PNbC2 (P63mc)

PNbC2 was built from SbVC2 (P63mc; itself made from SiC by substitution) by replacing V by Nb, then replacing Sb by P.

Method
The geometry is from PBE+D3(BJ) (VASP, 520 eV cutoff) under symmetry constraints.

Computing times, on virtual CPUs of a shared server
Method | k-points | One run
PBE+D3(BJ) (VASP) | 13×13×3 | 92 s on 1 CPU
r2SCAN (VASP) | 13×13×3 | 3.7 min on 1 CPU
One run is the wall time to compute the 8-atom cell from scratch, at fixed geometry with those k-points, plus any analysis of its bands, orbitals and charges, which differs between methods.

The density of states is a broadened average over interpolated bands, and can be 20% or more from the value at the Fermi level itself. The formation energy's elemental references include diamond-cubic C and orthorhombic P.

Structure
data_PNbC2
_symmetry_space_group_name_H-M 'P63mc'
_symmetry_Int_Tables_number 186
_cell_length_a 3.011
_cell_length_b 3.011
_cell_length_c 11.65
_cell_angle_alpha 90
_cell_angle_beta 90
_cell_angle_gamma 120
loop_
_atom_site_label
_atom_site_fract_x
_atom_site_fract_y
_atom_site_fract_z
C1 0.3333 0.6667 0.2353
C2 0 0 0.0312
Nb1 0.3333 0.6667 0.4299
P1 0 0 0.1796

Properties
Property | PBE+D3(BJ)
Formation energy (eV/atom) | 0.341
Volume per atom (Å³) | 11.43
Density of states at E_F (states/eV per atom) | 0.72

It has no band gap in PBE+D3(BJ), and the states at the Fermi level are mainly Nb d.

Stability
In PBE+D3(BJ) it is unstable against its elements.